Relaxed structures: CaCu8Zn4

In CaCu8Zn4, one Zn atom in 8 was replaced by In or Hg. All runs used one cell of 26 atoms, in which the atoms and the lattice relaxed.

CaCu8Zn4 (C2/m), relaxed in r2SCAN:
{"group": "C2/m", "cell": {"a": 9.829, "b": 8.528, "c": 4.875, "beta": 119.66}, "sites": [["Ca", "2a", 0, 0, 0], ["Cu", "4g", 0, 0.3575, 0], ["Cu", "4h", 0, 0.2265, 0.5], ["Cu", "4i", 0.1423, 0.5, 0.6434], ["Cu", "4i", 0.2269, 0, 0.7264], ["Zn", "4e", 0.25, 0.25, 0], ["Zn", "4f", 0.25, 0.25, 0.5]]}

CaCu8Zn4 (C2/m), relaxed in PBEsol:
{"group": "C2/m", "cell": {"a": 9.775, "b": 8.478, "c": 4.856, "beta": 119.72}, "sites": [["Ca", "2a", 0, 0, 0], ["Cu", "4g", 0, 0.3572, 0], ["Cu", "4h", 0, 0.2247, 0.5], ["Cu", "4i", 0.1426, 0.5, 0.6435], ["Cu", "4i", 0.225, 0, 0.7247], ["Zn", "4e", 0.25, 0.25, 0], ["Zn", "4f", 0.25, 0.25, 0.5]]}

In substituting for Zn in CaCu8Zn4 (C2/m), 1 in 8, relaxed in r2SCAN:
26
Lattice="4.269 -4.2833 2.4791 4.3033 4.3127 -2.488 4.2931 4.304 7.431" pbc="T T T"
Cu 4.352 2.369 -0.087
Cu 6.22 4.267 0.064
In 2.149 2.154 1.236
Zn 6.435 2.169 1.231
Cu 4.248 -1.187 2.319
Cu 6.651 0.071 2.399
Cu 8.518 1.968 2.55
Cu 7.34 4.306 2.488
Cu 4.319 1.212 2.632
Zn 6.408 2.161 3.729
Zn 6.447 6.463 3.707
Zn 10.68 2.154 3.797
Cu 6.235 4.312 4.938
Cu 8.61 5.542 4.936
Ca 8.563 0.025 4.987
Cu 4.282 2.367 4.979
Cu 8.554 3.099 4.958
Cu 5.468 0.063 5.072
Zn 6.483 6.487 6.097
Zn 6.43 2.164 6.191
Cu 7.392 4.266 7.31
Cu 6.625 0.016 7.443
Cu 8.578 1.962 7.403
Ca 4.297 4.304 7.395
Cu 9.824 4.335 7.405
Zn 6.453 2.168 8.653

In substituting for Zn in CaCu8Zn4 (C2/m), 1 in 8, relaxed in PBEsol:
26
Lattice="4.2402 -4.2552 2.4701 4.2823 4.292 -2.4797 4.2714 4.2769 7.3937" pbc="T T T"
Cu 4.326 2.372 -0.088
Cu 6.17 4.249 0.059
In 2.138 2.142 1.229
Zn 6.4 2.161 1.224
Cu 4.219 -1.182 2.319
Cu 6.63 0.072 2.388
Cu 8.474 1.949 2.535
Cu 7.299 4.283 2.471
Cu 4.298 1.211 2.608
Zn 6.373 2.151 3.709
Zn 6.415 6.427 3.686
Zn 10.62 2.148 3.776
Cu 8.506 3.083 4.938
Cu 6.188 4.289 4.913
Cu 8.565 5.515 4.903
Ca 8.513 0.029 4.961
Cu 5.438 0.066 5.042
Cu 4.259 2.37 4.951
Zn 6.45 6.45 6.065
Zn 6.394 2.153 6.16
Cu 7.35 4.24 7.279
Cu 6.601 0.017 7.407
Cu 8.53 1.936 7.37
Ca 4.276 4.277 7.359
Cu 9.772 4.315 7.371
Zn 6.415 2.155 8.611

In substituting for Zn in CaCu8Zn4 (C2/m), 1 in 8, relaxed in HSE06:
26
Lattice="4.3441 -4.3628 2.5174 4.3751 4.3894 -2.5255 4.366 4.3748 7.535" pbc="T T T"
Cu 4.421 2.407 -0.076
Cu 6.329 4.343 0.051
Zn 6.545 2.204 1.248
In 2.185 2.191 1.252
Cu 4.319 -1.228 2.409
Cu 6.761 0.065 2.446
Cu 7.462 4.38 2.517
Cu 4.396 1.247 2.614
Cu 8.669 2.002 2.573
Zn 6.522 2.197 3.778
Zn 10.868 2.189 3.845
Zn 6.556 6.573 3.757
Cu 4.357 2.392 5.041
Cu 8.702 3.143 5.026
Cu 6.346 4.384 5.01
Cu 8.754 5.641 5.006
Ca 8.711 0.02 5.059
Cu 5.577 0.057 5.112
Zn 6.587 6.595 6.187
Zn 6.54 2.197 6.279
Cu 7.504 4.337 7.445
Cu 6.735 0.01 7.547
Cu 8.723 2.002 7.517
Ca 4.369 4.374 7.499
Cu 9.994 4.404 7.515
Zn 6.559 2.198 8.779

In substituting for Zn in CaCu8Zn4 (C2/m), 1 in 8, relaxed in HSE12:
26
Lattice="4.3514 -4.3708 2.5156 4.379 4.3941 -2.5236 4.3699 4.3806 7.5316" pbc="T T T"
Cu 4.425 2.403 -0.073
Cu 6.341 4.347 0.05
Zn 6.552 2.205 1.248
In 2.187 2.194 1.252
Cu 4.325 -1.233 2.418
Cu 6.764 0.063 2.446
Cu 7.47 4.385 2.516
Cu 4.401 1.249 2.601
Cu 8.68 2.007 2.569
Zn 6.53 2.198 3.775
Zn 10.883 2.189 3.842
Zn 6.562 6.581 3.756
Cu 4.363 2.388 5.037
Cu 8.712 3.145 5.022
Cu 6.357 4.389 5.008
Cu 8.763 5.646 5.006
Ca 8.723 0.018 5.056
Cu 5.586 0.055 5.102
Zn 6.592 6.602 6.186
Zn 6.548 2.199 6.276
Cu 7.51 4.342 7.449
Cu 6.739 0.008 7.543
Cu 8.733 2.009 7.514
Ca 4.373 4.379 7.495
Cu 10.004 4.406 7.512
Zn 6.566 2.199 8.776

Hg substituting for Zn in CaCu8Zn4 (C2/m), 1 in 8, relaxed in r2SCAN:
26
Lattice="4.2668 -4.2753 2.4693 4.2851 4.2797 -2.4937 4.2569 4.305 7.4778" pbc="T T T"
Cu 4.344 2.346 -0.104
Ca 0.026 0.024 -0.013
Cu 6.205 4.231 0.085
Hg 2.135 2.146 1.246
Zn 6.411 2.148 1.234
Cu 4.26 -1.156 2.189
Cu 6.618 0.066 2.382
Cu 7.286 4.292 2.523
Cu 8.479 1.95 2.571
Cu 4.277 1.174 2.773
Zn 6.375 2.147 3.749
Zn 6.406 6.439 3.738
Zn 10.631 2.137 3.8
Ca 8.512 -0.007 4.974
Cu 4.253 2.408 5.023
Cu 8.519 3.079 4.976
Cu 6.184 4.297 4.969
Cu 8.561 5.523 4.969
Cu 5.425 0.07 5.125
Zn 6.448 6.465 6.145
Zn 6.397 2.161 6.22
Cu 7.37 4.253 7.314
Cu 8.542 1.914 7.416
Cu 9.794 4.31 7.423
Cu 6.61 0.025 7.47
Zn 6.42 2.175 8.69

Hg substituting for Zn in CaCu8Zn4 (C2/m), 1 in 8, relaxed in PBEsol:
26
Lattice="4.2432 -4.2585 2.462 4.2657 4.2661 -2.4883 4.2353 4.2639 7.4106" pbc="T T T"
Cu 4.319 2.343 -0.104
Cu 6.16 4.214 0.065
Hg 2.125 2.133 1.231
Zn 6.38 2.136 1.217
Cu 4.226 -1.178 2.255
Cu 6.599 0.059 2.37
Cu 8.44 1.93 2.539
Cu 7.254 4.264 2.484
Cu 4.267 1.185 2.668
Zn 6.346 2.131 3.713
Zn 6.376 6.398 3.692
Zn 10.58 2.117 3.762
Ca 8.471 -0.011 4.936
Cu 8.477 3.052 4.946
Cu 6.146 4.265 4.924
Cu 8.518 5.485 4.9
Cu 4.232 2.385 4.963
Cu 5.404 0.058 5.053
Zn 6.415 6.419 6.084
Zn 6.365 2.135 6.167
Cu 7.325 4.213 7.281
Cu 6.583 0.006 7.41
Cu 8.497 1.885 7.371
Ca 4.258 4.281 7.398
Cu 9.74 4.272 7.361
Zn 6.383 2.139 8.621

Hg substituting for Zn in CaCu8Zn4 (C2/m), 1 in 8, relaxed in HSE06:
26
Lattice="4.3498 -4.3694 2.5185 4.3562 4.3621 -2.5426 4.3281 4.3432 7.549" pbc="T T T"
Cu 4.413 2.372 -0.099
Cu 6.311 4.301 0.051
Zn 6.524 2.173 1.24
Hg 2.171 2.176 1.252
Cu 4.321 -1.234 2.368
Cu 6.737 0.044 2.428
Cu 7.416 4.352 2.523
Cu 8.635 1.973 2.578
Cu 4.371 1.217 2.653
Zn 10.828 2.143 3.826
Zn 6.494 2.167 3.781
Zn 6.513 6.529 3.755
Ca 8.67 -0.03 5.037
Cu 4.33 2.401 5.046
Cu 8.673 3.097 5.042
Cu 6.298 4.345 5.018
Cu 8.703 5.592 4.986
Cu 5.539 0.038 5.127
Zn 6.548 6.545 6.202
Zn 6.51 2.163 6.285
Cu 7.481 4.288 7.444
Cu 8.69 1.925 7.525
Cu 9.96 4.336 7.505
Ca 4.35 4.356 7.534
Cu 6.722 -0.019 7.553
Zn 6.526 2.16 8.79

Hg substituting for Zn in CaCu8Zn4 (C2/m), 1 in 8, relaxed in HSE12:
26
Lattice="4.3557 -4.377 2.5197 4.3613 4.3679 -2.5457 4.331 4.343 7.5441" pbc="T T T"
Cu 4.418 2.369 -0.1
Cu 6.322 4.305 0.046
Hg 2.173 2.178 1.25
Zn 6.532 2.173 1.237
Cu 4.325 -1.24 2.384
Cu 6.741 0.041 2.428
Cu 7.425 4.355 2.52
Cu 4.377 1.219 2.635
Cu 8.645 1.977 2.573
Zn 6.519 6.533 3.749
Zn 10.841 2.141 3.821
Zn 6.501 2.166 3.777
Ca 8.68 -0.034 5.035
Cu 4.334 2.395 5.04
Cu 8.683 3.096 5.04
Cu 6.308 4.346 5.014
Cu 8.711 5.593 4.977
Cu 5.547 0.034 5.115
Zn 6.553 6.548 6.197
Zn 6.516 2.161 6.282
Cu 7.486 4.288 7.448
Cu 6.725 -0.025 7.549
Cu 8.699 1.926 7.523
Cu 9.969 4.334 7.497
Ca 4.353 4.355 7.528
Zn 6.532 2.156 8.786
